Be3ZnS2Te2 (P3m1)

Be3ZnS2Te2 was built from Cd3ZnS2Te2 (P3m1; itself made from CdS by substitution) by replacing Cd by Be.

We optimised the atoms and lattice with plane-wave PBEsol in GPAW, keeping the symmetry. We then ran G0W0@HSE06 (VASP) and the hybrid PBE0 (VASP) on the result. For comparison we relaxed it with the machine-learned potential SevenNet-0.

Computing times, on virtual CPUs of a shared Intel Xeon server
Method | k-points | One run
PBEsol (GPAW) | 8×8×2 | 51 s on 2 CPUs
PBE0 (VASP) | 4×4×1 | not given
HSE06 (VASP) | 4×4×1 | not given
G0W0@HSE06 (VASP) | 4×4×1 | not given
evGW0@PBEsol (VASP) | 4×4×1 | not given
SevenNet-0 | n/a | under 1 s on 1 CPU
One run is the wall time to compute the 8-atom cell from scratch, at fixed geometry with those k-points, plus any analysis of its bands, orbitals and charges, which differs between methods.

The G0W0@HSE06 gap is rough, as its basis and k-mesh aren't fully converged. Spin-orbit coupling is left out of the properties listed below, though the crystal holds Te. The formation energy's elemental references include the S8 molecule. PBE0 is a global hybrid on PBE. PBE0 typically makes a semiconductor's gap 0.5 eV too wide.

The crystal is trigonal (P3m1). Its primitive cell in POSCAR format:
Be3ZnS2Te2
1.0
3.7769 0 0
-1.8884 3.2709 0
0 0 12.5753
S Zn Be Te
2 1 3 2
Direct
0 0 0.4513
0 0 0.9322
0 0 0.2691
0.6667 0.3333 0.9778
0 0 0.7656
0.6667 0.3333 0.4965
0.6667 0.3333 0.1707
0.6667 0.3333 0.6908

Zn has 1 S at 2.29 and 3 Te at 2.51 Å.

Property | Method and value
Band gap (eV) | PBEsol gives 0.89, G0W0@HSE06 gives 2.19, PBE0 gives 2.40
Formation energy (eV/atom) | PBEsol gives −0.540, SevenNet-0 gives −0.524
Volume per atom (Å³) | PBEsol gives 19.42, SevenNet-0 gives 20.06
Bulk modulus (GPa) | PBEsol gives 68, SevenNet-0 gives 58
Harmonic-mean hole mass (m_e) | PBEsol gives 0.32
Shear modulus (GPa) | PBEsol gives 39, SevenNet-0 gives 16

In PBEsol the gap is direct; the valence edge is mainly Te p; the conduction edge is mainly S s and Be s. The self-consistent evGW0@PBEsol in the program VASP gives a band gap of 1.93 eV.

At 0 K, PBEsol finds no imaginary vibration at the zone centre.